Cubic Pd7Cd from first principles

Pd7Cd was modelled from Pd7Al (Fm-3m) by replacing Al by Cd.

How was it computed?
We optimised the atoms and lattice with plane-wave r2SCAN in our DFT code, keeping the symmetry. We then ran RPA@r2SCAN (VASP) on the result. For comparison we relaxed it with the hybrid HSE06 (our DFT code) and PBEsol (our DFT code).

Computing times, on virtual CPUs of a shared AMD EPYC server
Method | k-points | One run
r2SCAN (our DFT code) | 9×9×9 | 49 s on 1 CPU
r2SCAN (VASP) | 9×9×9 | not given
PBEsol (our DFT code) | 9×9×9 | 30 s on 1 CPU
r2SCAN+D3(BJ) (our DFT code) | 9×9×9 | 27 s on 1 CPU
OFR2 (VASP) | 9×9×9 | not given
HSE06 (our DFT code) | 7×7×7 | 72 s on 8 CPUs
RPA@r2SCAN (VASP) | n/a | not given
One run is the wall time to compute the 8-atom cell from scratch, at fixed geometry with those k-points, plus any analysis of its bands, orbitals and charges, which differs between methods. The RPA's time for a cell covers about twenty starts of its program, on the primitive cell and several k-meshes, which count as one run.

The RPA's numerical error is about 5 meV per atom in a crystal with a clear gap and 15 in one without, or at times three times that, so it doesn't resolve smaller differences. HSE06 tends to make a metal's bands too wide and its moments too large, so a GGA is often nearer to measurement. The density of states is a broadened average over interpolated bands, and can be 20% or more from the value at the Fermi level itself.

What does the calculation predict?
Property | Method and value
Formation energy (eV/atom) | r2SCAN gives −0.160, HSE06 gives −0.203, PBEsol gives −0.137, RPA@r2SCAN gives −0.208
Volume per atom (Å³) | r2SCAN gives 15.36, HSE06 gives 15.39, PBEsol gives 14.97
Bulk modulus (GPa) | PBEsol gives 186
Density of states at E_F (states/eV per atom) | r2SCAN gives 1.36, HSE06 gives 1.11, PBEsol gives 1.45
Shear modulus (GPa) | PBEsol gives 53
Debye temperature from elasticity (K) | PBEsol gives 287

It has no band gap in r2SCAN, and the states at the Fermi level are mainly Pd d. It has none in HSE06 either. The tight-binding model GFN1-xTB disagrees on the shear modulus, giving 20 GPa.

What is known of its stability?
At 0 K, PBEsol finds no imaginary vibration at the zone centre.

Where are the atoms?
The crystal is cubic (Fm-3m). Its primitive cell in POSCAR format:
Pd7Cd
1.0
0 3.9456 3.9456
3.9456 0 3.9456
3.9456 3.9456 0
Cd Pd
1 7
Direct
0.5 0.5 0.5
0 0 0
0.5 0 0
0.5 0 0.5
0 0.5 0.5
0 0.5 0
0.5 0.5 0
0 0 0.5